Relaxed structures: Hf2FeIn

The amount of Co in Hf2FeIn was varied, by putting it in place of one Fe atom in cells of 32 and 16 atoms. In each cell the atoms and the lattice relaxed.

Hf2FeIn (P4/mmm), relaxed in PBEsol:
{"group": "P4/mmm", "cell": {"a": 3.026, "c": 7.881}, "sites": [["Fe", "1c", 0.5, 0.5, 0], ["Hf", "2g", 0, 0, 0.2027], ["In", "1d", 0.5, 0.5, 0.5]]}

Hf2FeIn (P4/mmm), relaxed in HSE06:
{"group": "P4/mmm", "cell": {"a": 3.049, "c": 7.996}, "sites": [["Fe", "1c", 0.5, 0.5, 0], ["Hf", "2g", 0, 0, 0.2017], ["In", "1d", 0.5, 0.5, 0.5]]}

Hf2FeIn (P4/mmm), relaxed in HSE12:
{"group": "P4/mmm", "cell": {"a": 3.05, "c": 7.986}, "sites": [["Fe", "1c", 0.5, 0.5, 0], ["Hf", "2g", 0, 0, 0.2017], ["In", "1d", 0.5, 0.5, 0.5]]}

Co substituting for Fe in Hf2FeIn (P4/mmm), 12.5% Co, spin-polarized, relaxed in PBEsol:
{"group": "I4/mmm", "cell": {"a": 8.558, "c": 15.782}, "sites": [["Co", "2a", 0, 0, 0], ["Fe", "2b", 0, 0, 0.5], ["Fe", "4c", 0, 0.5, 0], ["Fe", "8h", 0.2493, 0.2493, 0], ["Hf", "16n", 0, 0.2492, 0.3988], ["Hf", "16n", 0, 0.2518, 0.1014], ["In", "4d", 0, 0.5, 0.25], ["In", "4e", 0, 0, 0.2489], ["In", "8f", 0.25, 0.25, 0.25]]}

Co substituting for Fe in Hf2FeIn (P4/mmm), 25% Co, spin-polarized, relaxed in PBEsol:
{"group": "I4/mmm", "cell": {"a": 6.042, "c": 15.845}, "sites": [["Co", "2b", 0, 0, 0.5], ["Fe", "2a", 0, 0, 0], ["Fe", "4c", 0, 0.5, 0], ["Hf", "16m", 0.2488, 0.2488, 0.1012], ["In", "4d", 0, 0.5, 0.25], ["In", "4e", 0, 0, 0.2509]]}
